Relaxed structures: Mg2RhAu

Films of Mg2RhAu with (110) faces were cut to different thicknesses. Each has the bulk's composition, and bare surfaces. The in-plane lattice was held at the bulk's, and all atoms relaxed.

Mg2RhAu (P4/mmm), relaxed in r2SCAN+D3(BJ)-ATM:
{"group": "P4/mmm", "cell": {"a": 3.227, "c": 6.048}, "sites": [["Au", "1d", 0.5, 0.5, 0.5], ["Mg", "2g", 0, 0, 0.2343], ["Rh", "1c", 0.5, 0.5, 0]]}

The (110) surface of Mg2RhAu (P4/mmm), 6.9 Å film, relaxed in r2SCAN:
12
Lattice="6.0687 0 0 0 4.581 0 0 0 17.5715" pbc="T T F"
Au 3.034 0 6.536
Mg 1.434 2.291 6.466
Mg 4.634 2.291 6.466
Rh 0 0 6.61
Mg 1.414 0 8.786
Mg 4.655 0 8.786
Rh 0 2.291 8.786
Au 3.034 2.291 8.786
Rh 0 0 10.962
Au 3.034 0 11.035
Mg 1.434 2.291 11.105
Mg 4.634 2.291 11.105

The (110) surface of Mg2RhAu (P4/mmm), 6.9 Å film, relaxed in PBEsol:
12
Lattice="6.0304 0 0 0 4.5731 0 0 0 17.5715" pbc="T T F"
Au 3.015 0 6.541
Mg 1.427 2.287 6.453
Mg 4.603 2.287 6.453
Rh 0 0 6.624
Mg 1.416 0 8.786
Mg 4.614 0 8.786
Rh 0 2.287 8.786
Au 3.015 2.287 8.786
Rh 0 0 10.947
Au 3.015 0 11.03
Mg 1.427 2.287 11.119
Mg 4.603 2.287 11.119

The (110) surface of Mg2RhAu (P4/mmm), 6.9 Å film, relaxed in r2SCAN+D3(BJ)-ATM:
12
Lattice="6.0482 0 0 0 4.5635 0 0 0 17.5715" pbc="T T F"
Au 3.024 0 6.542
Mg 1.431 2.282 6.468
Mg 4.617 2.282 6.468
Rh 0 0 6.614
Mg 1.411 0 8.786
Mg 4.637 0 8.786
Rh 0 2.282 8.786
Au 3.024 2.282 8.786
Rh 0 0 10.958
Au 3.024 0 11.029
Mg 1.431 2.282 11.103
Mg 4.617 2.282 11.103

The (110) surface of Mg2RhAu (P4/mmm), 9.1 Å film, relaxed in r2SCAN:
16
Lattice="6.0687 0 0 0 4.581 0 0 0 19.8572" pbc="T T F"
Au 3.034 0 6.529
Mg 1.442 2.291 6.463
Mg 4.627 2.291 6.463
Rh 0 0 6.612
Mg 1.413 0 8.794
Mg 4.656 0 8.794
Rh 0 2.291 8.776
Au 3.034 2.291 8.805
Rh 0 0 11.082
Au 3.034 0 11.052
Mg 1.413 2.291 11.064
Mg 4.656 2.291 11.064
Rh 0 2.291 13.245
Au 3.034 2.291 13.328
Mg 1.442 0 13.394
Mg 4.627 0 13.394

The (110) surface of Mg2RhAu (P4/mmm), 9.1 Å film, relaxed in PBEsol:
16
Lattice="6.0304 0 0 0 4.5731 0 0 0 19.8572" pbc="T T F"
Mg 1.434 2.287 6.435
Mg 4.597 2.287 6.435
Rh 0 0 6.642
Au 3.015 0 6.558
Mg 1.41 0 8.818
Mg 4.62 0 8.818
Rh 0 2.287 8.758
Au 3.015 2.287 8.776
Mg 1.41 2.287 11.039
Mg 4.62 2.287 11.039
Rh 0 0 11.1
Au 3.015 0 11.082
Rh 0 2.287 13.216
Au 3.015 2.287 13.299
Mg 1.434 0 13.422
Mg 4.597 0 13.422

The (110) surface of Mg2RhAu (P4/mmm), 9.1 Å film, relaxed in r2SCAN+D3(BJ)-ATM:
16
Lattice="6.0482 0 0 0 4.5635 0 0 0 19.8572" pbc="T T F"
Au 3.024 0 6.541
Mg 1.438 2.282 6.467
Mg 4.61 2.282 6.467
Rh 0 0 6.62
Mg 1.409 0 8.8
Mg 4.639 0 8.8
Rh 0 2.282 8.778
Au 3.024 2.282 8.807
Rh 0 0 11.079
Au 3.024 0 11.05
Mg 1.409 2.282 11.058
Mg 4.639 2.282 11.058
Rh 0 2.282 13.237
Au 3.024 2.282 13.316
Mg 1.438 0 13.39
Mg 4.61 0 13.39

The (110) surface of Mg2RhAu (P4/mmm), 11.4 Å film, relaxed in r2SCAN:
20
Lattice="6.0687 0 0 0 4.581 0 0 0 22.143" pbc="T T F"
Au 3.034 0 6.518
Mg 1.432 2.291 6.466
Mg 4.636 2.291 6.466
Rh 0 0 6.607
Mg 1.417 0 8.786
Mg 4.652 0 8.786
Rh 0 2.291 8.791
Au 3.034 2.291 8.803
Rh 0 0 11.071
Au 3.034 0 11.071
Mg 1.41 2.291 11.071
Mg 4.659 2.291 11.071
Au 3.034 2.291 13.34
Mg 1.417 0 13.357
Mg 4.652 0 13.357
Rh 0 2.291 13.352
Rh 0 0 15.536
Au 3.034 0 15.625
Mg 1.432 2.291 15.677
Mg 4.636 2.291 15.677

The (110) surface of Mg2RhAu (P4/mmm), 11.4 Å film, relaxed in PBEsol:
20
Lattice="6.0304 0 0 0 4.5731 0 0 0 22.143" pbc="T T F"
Au 3.015 0 6.54
Mg 1.425 2.287 6.451
Mg 4.605 2.287 6.451
Rh 0 0 6.629
Mg 1.414 0 8.798
Mg 4.617 0 8.798
Rh 0 2.287 8.788
Au 3.015 2.287 8.794
Rh 0 0 11.071
Au 3.015 0 11.071
Mg 1.405 2.287 11.071
Mg 4.625 2.287 11.071
Mg 1.414 0 13.345
Mg 4.617 0 13.345
Au 3.015 2.287 13.349
Rh 0 2.287 13.355
Rh 0 0 15.514
Au 3.015 0 15.603
Mg 1.425 2.287 15.692
Mg 4.605 2.287 15.692

The (110) surface of Mg2RhAu (P4/mmm), 11.4 Å film, relaxed in r2SCAN+D3(BJ)-ATM:
20
Lattice="6.0482 0 0 0 4.5635 0 0 0 22.143" pbc="T T F"
Au 3.024 0 6.533
Mg 1.429 2.282 6.474
Mg 4.619 2.282 6.474
Rh 0 0 6.619
Mg 1.414 0 8.795
Mg 4.635 0 8.795
Rh 0 2.282 8.798
Au 3.024 2.282 8.81
Rh 0 0 11.071
Au 3.024 0 11.071
Mg 1.407 2.282 11.071
Mg 4.642 2.282 11.071
Mg 1.414 0 13.348
Mg 4.635 0 13.348
Rh 0 2.282 13.345
Au 3.024 2.282 13.333
Rh 0 0 15.524
Au 3.024 0 15.61
Mg 1.429 2.282 15.669
Mg 4.619 2.282 15.669

The (110) surface of Mg2RhAu (P4/mmm), 13.7 Å film, relaxed in r2SCAN:
24
Lattice="6.0687 0 0 0 4.581 0 0 0 24.4287" pbc="T T F"
Mg 1.437 2.291 6.447
Mg 4.631 2.291 6.447
Au 3.034 0 6.532
Rh 0 0 6.622
Mg 1.418 0 8.803
Mg 4.651 0 8.803
Rh 0 2.291 8.78
Au 3.034 2.291 8.769
Rh 0 0 11.091
Au 3.034 0 11.092
Mg 1.417 2.291 11.054
Mg 4.652 2.291 11.054
Rh 0 2.291 13.338
Au 3.034 2.291 13.337
Mg 1.417 0 13.375
Mg 4.652 0 13.375
Rh 0 0 15.649
Mg 1.418 2.291 15.626
Mg 4.651 2.291 15.626
Au 3.034 0 15.66
Rh 0 2.291 17.807
Au 3.034 2.291 17.897
Mg 1.437 0 17.982
Mg 4.631 0 17.982

The (110) surface of Mg2RhAu (P4/mmm), 13.7 Å film, relaxed in PBEsol:
24
Lattice="6.0304 0 0 0 4.5731 0 0 0 24.4287" pbc="T T F"
Mg 1.429 2.287 6.425
Mg 4.601 2.287 6.425
Au 3.015 0 6.561
Rh 0 0 6.651
Mg 1.415 0 8.825
Mg 4.615 0 8.825
Rh 0 2.287 8.767
Au 3.015 2.287 8.75
Mg 1.411 2.287 11.041
Mg 4.619 2.287 11.041
Rh 0 0 11.104
Au 3.015 0 11.111
Rh 0 2.287 13.325
Au 3.015 2.287 13.317
Mg 1.411 0 13.388
Mg 4.619 0 13.388
Mg 1.415 2.287 15.604
Mg 4.615 2.287 15.604
Rh 0 0 15.661
Au 3.015 0 15.678
Rh 0 2.287 17.777
Au 3.015 2.287 17.868
Mg 1.429 0 18.004
Mg 4.601 0 18.004

The (110) surface of Mg2RhAu (P4/mmm), 13.7 Å film, relaxed in r2SCAN+D3(BJ)-ATM:
24
Lattice="6.0482 0 0 0 4.5635 0 0 0 24.4287" pbc="T T F"
Mg 1.434 2.282 6.46
Mg 4.614 2.282 6.46
Rh 0 0 6.638
Au 3.024 0 6.551
Mg 1.414 0 8.815
Mg 4.634 0 8.815
Rh 0 2.282 8.791
Au 3.024 2.282 8.782
Rh 0 0 11.095
Au 3.024 0 11.095
Mg 1.413 2.282 11.057
Mg 4.635 2.282 11.057
Rh 0 2.282 13.334
Au 3.024 2.282 13.333
Mg 1.413 0 13.371
Mg 4.635 0 13.371
Rh 0 0 15.638
Au 3.024 0 15.647
Mg 1.414 2.282 15.614
Mg 4.634 2.282 15.614
Rh 0 2.282 17.791
Au 3.024 2.282 17.878
Mg 1.434 0 17.969
Mg 4.614 0 17.969
